Relaxed structures: TaAlB

Films of TaAlB with (100) faces were cut to different thicknesses. Each has the bulk's composition, and bare surfaces. Indices refer to the conventional cell of the ordered crystal (Cmcm). The in-plane lattice was held at the bulk's, and all atoms relaxed.

The (100) surface of TaAlB (Cmcm), 4.9 Å film, relaxed in r2SCAN:
18
Lattice="14.5668 0 0 0 3.0927 0 0 0 16.2897" pbc="T T F"
Al 11.403 0.776 6.339
Al 3.164 2.323 6.339
Ta 8.492 0.776 6.528
Ta 6.075 2.323 6.528
B 14.216 0.776 6.658
B 0.35 2.323 6.658
Ta 1.371 0.776 8.145
Al 4.408 0.776 8.145
B 6.799 0.776 8.145
B 7.768 2.323 8.145
Al 10.159 2.323 8.145
Ta 13.196 2.323 8.145
B 14.216 0.776 9.632
B 0.35 2.323 9.632
Ta 8.492 0.776 9.761
Ta 6.075 2.323 9.761
Al 11.403 0.776 9.951
Al 3.164 2.323 9.951

The (100) surface of TaAlB (Cmcm), 4.9 Å film, relaxed in PBEsol:
18
Lattice="14.5533 0 0 0 3.0905 0 0 0 16.2897" pbc="T T F"
Al 11.415 0.776 6.34
Al 3.138 2.321 6.34
Ta 8.48 0.776 6.538
Ta 6.073 2.321 6.538
B 14.192 0.776 6.669
B 0.361 2.321 6.669
Ta 1.361 0.776 8.145
Al 4.399 0.776 8.145
B 6.793 0.776 8.145
B 7.76 2.321 8.145
Al 10.154 2.321 8.145
Ta 13.192 2.321 8.145
B 14.192 0.776 9.621
B 0.361 2.321 9.621
Ta 8.48 0.776 9.751
Ta 6.073 2.321 9.751
Al 11.415 0.776 9.95
Al 3.138 2.321 9.95

The (100) surface of TaAlB (Cmcm), 6.6 Å film, relaxed in r2SCAN:
24
Lattice="14.5668 0 0 0 3.0927 0 0 0 17.9345" pbc="T T F"
Al 11.332 0.777 6.41
B 14.219 0.777 6.418
B 0.348 2.323 6.418
Al 3.235 2.323 6.41
Ta 8.463 0.777 6.719
Ta 6.104 2.323 6.719
Ta 1.346 0.777 7.929
Ta 13.221 2.323 7.929
Al 4.412 0.777 8.208
Al 10.155 2.323 8.208
B 6.827 0.777 8.382
B 7.74 2.323 8.382
B 14.11 0.777 9.553
B 0.456 2.323 9.553
Al 11.695 0.777 9.727
Al 2.871 2.323 9.727
Ta 8.629 0.777 10.005
Ta 5.938 2.323 10.005
Ta 1.179 0.777 11.216
Ta 13.388 2.323 11.216
Al 4.048 0.777 11.525
B 6.935 0.777 11.516
B 7.632 2.323 11.516
Al 10.519 2.323 11.525

The (100) surface of TaAlB (Cmcm), 6.6 Å film, relaxed in PBEsol:
24
Lattice="14.5533 0 0 0 3.0905 0 0 0 17.9345" pbc="T T F"
Al 11.339 0.776 6.396
Al 3.214 2.322 6.396
B 14.195 0.776 6.451
B 0.358 2.322 6.451
Ta 8.454 0.776 6.718
Ta 6.099 2.322 6.718
Ta 1.341 0.776 7.948
Ta 13.212 2.322 7.948
Al 4.403 0.776 8.201
Al 10.15 2.322 8.201
B 6.82 0.776 8.373
B 7.733 2.322 8.373
B 14.097 0.776 9.561
B 0.456 2.322 9.561
Al 11.68 0.776 9.733
Al 2.873 2.322 9.733
Ta 8.618 0.776 9.987
Ta 5.935 2.322 9.987
Ta 1.178 0.776 11.217
Ta 13.376 2.322 11.217
Al 4.062 0.776 11.539
B 6.919 0.776 11.484
B 7.635 2.322 11.484
Al 10.491 2.322 11.539

The (100) surface of TaAlB (Cmcm), 8.2 Å film, relaxed in r2SCAN:
30
Lattice="14.5668 0 0 0 3.0927 0 0 0 19.5793" pbc="T T F"
Al 11.442 0.778 6.362
Al 3.124 2.324 6.362
Ta 8.485 0.778 6.533
Ta 6.082 2.324 6.533
B 14.213 0.778 6.604
B 0.354 2.324 6.604
Ta 1.341 0.778 8.102
Al 4.383 0.778 8.084
Al 10.184 2.324 8.084
Ta 13.226 2.324 8.102
B 6.818 0.778 8.159
B 7.749 2.324 8.159
Ta 8.578 0.778 9.79
Al 11.614 0.778 9.79
B 14.133 0.778 9.79
B 0.434 2.324 9.79
Al 2.953 2.324 9.79
Ta 5.989 2.324 9.79
B 6.818 0.778 11.42
B 7.749 2.324 11.42
Ta 1.341 0.778 11.477
Al 4.383 0.778 11.496
Al 10.184 2.324 11.496
Ta 13.226 2.324 11.477
Ta 8.485 0.778 13.046
B 14.213 0.778 12.975
B 0.354 2.324 12.975
Ta 6.082 2.324 13.046
Al 11.442 0.778 13.217
Al 3.124 2.324 13.217

The (100) surface of TaAlB (Cmcm), 8.2 Å film, relaxed in PBEsol:
30
Lattice="14.5533 0 0 0 3.0905 0 0 0 19.5793" pbc="T T F"
Al 11.457 0.777 6.378
Al 3.096 2.322 6.378
Ta 8.472 0.777 6.55
B 14.191 0.777 6.625
B 0.363 2.322 6.625
Ta 6.082 2.322 6.55
Ta 1.33 0.777 8.118
Al 4.382 0.777 8.091
Al 10.171 2.322 8.091
Ta 13.223 2.322 8.118
B 6.812 0.777 8.169
B 7.742 2.322 8.169
Ta 8.565 0.777 9.79
Al 11.61 0.777 9.79
B 14.115 0.777 9.79
B 0.438 2.322 9.79
Al 2.943 2.322 9.79
Ta 5.988 2.322 9.79
B 6.812 0.777 11.41
B 7.742 2.322 11.41
Ta 1.33 0.777 11.461
Al 4.382 0.777 11.488
Al 10.171 2.322 11.488
Ta 13.223 2.322 11.461
Ta 8.472 0.777 13.029
B 14.191 0.777 12.954
B 0.363 2.322 12.954
Ta 6.082 2.322 13.029
Al 11.457 0.777 13.201
Al 3.096 2.322 13.201

The (100) surface of TaAlB (Cmcm), 9.9 Å film, relaxed in r2SCAN:
36
Lattice="14.5668 0 0 0 3.0927 0 0 0 21.2241" pbc="T T F"
Al 11.378 0.778 6.403
Al 3.189 2.325 6.403
B 14.219 0.778 6.54
B 0.348 2.325 6.54
Ta 8.473 0.778 6.599
Ta 6.094 2.325 6.599
Ta 1.363 0.778 8.02
Ta 13.204 2.325 8.02
Al 4.422 0.778 8.15
Al 10.144 2.325 8.15
B 6.822 0.778 8.232
B 7.745 2.325 8.232
B 14.126 0.778 9.67
B 0.441 2.325 9.67
Al 11.62 0.778 9.767
Al 2.947 2.325 9.767
Ta 8.573 0.778 9.87
Ta 5.994 2.325 9.87
Ta 1.29 0.778 11.354
Ta 13.277 2.325 11.354
Al 4.337 0.778 11.457
Al 10.23 2.325 11.457
B 6.842 0.778 11.554
B 7.724 2.325 11.554
B 14.105 0.778 12.992
B 0.462 2.325 12.992
Al 11.706 0.778 13.074
Al 2.861 2.325 13.074
Ta 8.647 0.778 13.204
Ta 5.92 2.325 13.204
Ta 1.19 0.778 14.625
Ta 13.377 2.325 14.625
B 6.935 0.778 14.685
B 7.632 2.325 14.685
Al 4.095 0.778 14.821
Al 10.472 2.325 14.821

The (100) surface of TaAlB (Cmcm), 9.9 Å film, relaxed in PBEsol:
36
Lattice="14.5533 0 0 0 3.0905 0 0 0 21.2241" pbc="T T F"
Al 11.384 0.778 6.406
Al 3.169 2.323 6.406
Ta 8.467 0.778 6.613
B 14.197 0.778 6.569
B 0.357 2.323 6.569
Ta 6.086 2.323 6.613
Ta 1.355 0.778 8.041
Ta 13.198 2.323 8.041
Al 4.415 0.778 8.157
B 6.815 0.778 8.237
B 7.738 2.323 8.237
Al 10.138 2.323 8.157
B 14.111 0.778 9.682
B 0.442 2.323 9.682
Al 11.618 0.778 9.773
Al 2.935 2.323 9.773
Ta 8.561 0.778 9.867
Ta 5.992 2.323 9.867
Ta 1.285 0.778 11.357
Ta 13.269 2.323 11.357
Al 4.341 0.778 11.451
B 6.834 0.778 11.542
B 7.719 2.323 11.542
Al 10.212 2.323 11.451
B 14.091 0.778 12.987
B 0.462 2.323 12.987
Al 11.692 0.778 13.068
Al 2.862 2.323 13.068
Ta 8.632 0.778 13.183
Ta 5.921 2.323 13.183
Ta 1.19 0.778 14.611
Ta 13.363 2.323 14.611
B 6.92 0.778 14.655
B 7.633 2.323 14.655
Al 4.107 0.778 14.818
Al 10.446 2.323 14.818
